Relaxed structures: CuNi3Au3In3

In CuNi3Au3In3, every Ni atom was replaced by Co, Ag or Pt. Each began in the structure of CuNi3Au3In3, and the atoms and the lattice relaxed within its symmetry.

CuNi3Au3In3 (P3m1), relaxed in PBEsol (GPAW):
{"group": "P3m1", "cell": {"a": 4.261, "c": 10.513}, "sites": [["Au", "1b", "1/3", "2/3", 0.4923], ["Au", "1c", "2/3", "1/3", 0.3244], ["Au", "1c", "2/3", "1/3", 0.8196], ["Cu", "1a", 0, 0, 0.931], ["In", "1a", 0, 0, 0.1884], ["In", "1a", 0, 0, 0.6767], ["In", "1b", "1/3", "2/3", 0.9926], ["Ni", "1a", 0, 0, 0.4329], ["Ni", "1c", "2/3", "1/3", 0.0726], ["Ni", "1c", "2/3", "1/3", 0.5694]]}

CuAg3Au3In3 (P3m1), held on the lattice of CuNi3Au3In3, relaxed in PBEsol (GPAW):
{"group": "P3m1", "cell": {"a": 4.26, "c": 10.514}, "sites": [["Ag", "1a", 0, 0, 0.4324], ["Ag", "1c", "2/3", "1/3", 0.0729], ["Ag", "1c", "2/3", "1/3", 0.5793], ["Au", "1b", "1/3", "2/3", 0.4931], ["Au", "1c", "2/3", "1/3", 0.3197], ["Au", "1c", "2/3", "1/3", 0.8239], ["Cu", "1a", 0, 0, 0.9438], ["In", "1a", 0, 0, 0.1876], ["In", "1a", 0, 0, 0.6973], ["In", "1b", "1/3", "2/3", 0.95]]}
